Tetragonal MgCuZnCdSe4 from first principles

This crystal was derived from MgCuZn2Se4 (I-42m) by replacing 50% of the Zn by Cd in an ordered pattern.

Method
We optimised the atoms and lattice with plane-wave r2SCAN in our DFT code, keeping the symmetry. For comparison we relaxed it with the hybrid HSE06 (our DFT code), PBEsol (our DFT code) and the machine-learned potential MACE-MPA-0.

Computing times, on virtual CPUs of a shared AMD EPYC server
Method | k-points | One run
r2SCAN (our DFT code) | 9×9×9 | 3.6 min on 1 CPU
r2SCAN (VASP) | 9×9×9 | not given
PBEsol (our DFT code) | 9×9×9 | 2.1 min on 1 CPU
r2SCAN+D3(BJ) (GPAW) | 9×9×9 | not given
HSE06 (our DFT code) | 7×7×7 | 69 s on 12 CPUs
HISS (our DFT code) | 7×7×7 | 75 s on 12 CPUs
MACE-MPA-0 | n/a | under 1 s on 1 CPU
One run is the wall time to compute the 8-atom cell from scratch, at fixed geometry with those k-points, plus any analysis of its bands, orbitals and charges, which differs between methods.

HSE06 tends to make a metal's bands too wide and its moments too large, so a GGA is often nearer to measurement. The density of states is a broadened average over interpolated bands, and can be 20% or more from the value at the Fermi level itself.

Structure
data_MgCuZnCdSe4
_symmetry_space_group_name_H-M 'I-4'
_symmetry_Int_Tables_number 82
_cell_length_a 5.823
_cell_length_b 5.823
_cell_length_c 11.522
_cell_angle_alpha 90
_cell_angle_beta 90
_cell_angle_gamma 90
loop_
_atom_site_label
_atom_site_fract_x
_atom_site_fract_y
_atom_site_fract_z
Mg1 0 0 0.5
Cu1 0 0 0
Cd1 0.5 0 0.25
Zn1 0 0.5 0.25
Se1 0.2486 0.2769 0.3792

Properties
Property | r2SCAN | HSE06 | PBEsol | MACE-MPA-0
Formation energy (eV/atom) | −0.742 | −0.706 | −0.573 | −0.642
Volume per atom (Å³) | 24.42 | 24.68 | 23.94 | 25.79
Bulk modulus (GPa) | n/a | n/a | 58 | 45
Density of states within 0.4 eV of E_F (states/eV per atom) | 0.61 | 0.51 | 0.57 | n/a
Shear modulus (GPa) | n/a | n/a | 13 | 16
Debye temperature from elasticity (K) | n/a | n/a | 187 | 209

It has no band gap in r2SCAN, and the states at the Fermi level are mainly Se p and Cu d. It has none in HSE06 or HISS either.

Stability
At 0 K, r2SCAN finds no imaginary vibration at the zone centre.